Pd2CoNi6 (Fmmm)

This crystal was modelled from Fe2CoNi6 (Fmmm) by replacing Fe by Pd.

Method
Structure relaxed by r2SCAN in the program VASP. Also run on that structure: SOGGA (VASP). Relaxed separately: PBEsol (VASP) and the machine-learned potential MACE-MPA-0.

Computing times, on virtual CPUs of a shared Intel Xeon server
Method | k-points | One run
r2SCAN (VASP) | 10×10×10 | not given
PBEsol (VASP) | 10×10×10 | not given
SOGGA (VASP) | 10×10×10 | not given
MACE-MPA-0 | n/a | under 1 s on 1 CPU
PBEsol+DMFT (w2dynamics) | 10×10×10 | 25 min on 16 CPUs
One run is the wall time to compute the 9-atom cell from scratch, at fixed geometry with those k-points, plus any analysis of its bands, orbitals and charges, which differs between methods. DMFT's k-points and times are for primitive cells, which can have fewer atoms, and one run covers its bands and all the iterations of its loop.

r2SCAN tends to overstate a metal's moments. SOGGA is a GGA for solids, which keeps the gradient expansion to second order. The density of states is a broadened average over interpolated bands, and can be 20% or more from the value at the Fermi level itself. The spins were started parallel, and another order may lie lower.

Structure
data_Pd2CoNi6
_symmetry_space_group_name_H-M 'Fmmm'
_symmetry_Int_Tables_number 69
_cell_length_a 3.633
_cell_length_b 10.658
_cell_length_c 10.855
_cell_angle_alpha 90
_cell_angle_beta 90
_cell_angle_gamma 90
loop_
_atom_site_label
_atom_site_fract_x
_atom_site_fract_y
_atom_site_fract_z
Pd1 0 0 0.3392
Co1 0 0 0
Ni1 0 0.3286 0
Ni2 0 0.1732 0.1643

Stability
At 0 K, MACE-MPA-0 finds no imaginary vibration in a supercell of 72 atoms. In r2SCAN it is unstable against its elements.

Properties
Property | r2SCAN | PBEsol | MACE-MPA-0 | SOGGA
Formation energy (eV/atom) | 0.024 | 0.035 | 0.032 | n/a
Spin moment per atom (μB) | 0.80 | 0.71 | n/a | 0.73
Volume per atom (Å³) | 11.67 | 11.41 | 12.03 | n/a
Bulk modulus (GPa) | n/a | n/a | 198 | n/a
Density of states within 0.4 eV of E_F (states/eV per atom) | 1.05 | 1.39 | n/a | 1.41

It has no band gap in r2SCAN, and the states at the Fermi level are mainly Ni d. Dynamical mean-field theory (PBEsol+DMFT in w2dynamics; U = 7.3 eV and J = 0.88 eV on Co d; U = 8.5 eV and J = 0.93 eV on Ni d; U = 5.1 eV and J = 0.7 eV on Pd d) describes the paramagnet at 600 K. Such results depend on U and J. The paramagnet is a metal whose carriers scatter off the localised d electrons of Co, so no mass enhancement is given. It has unscreened d moments of up to 1.7 μB.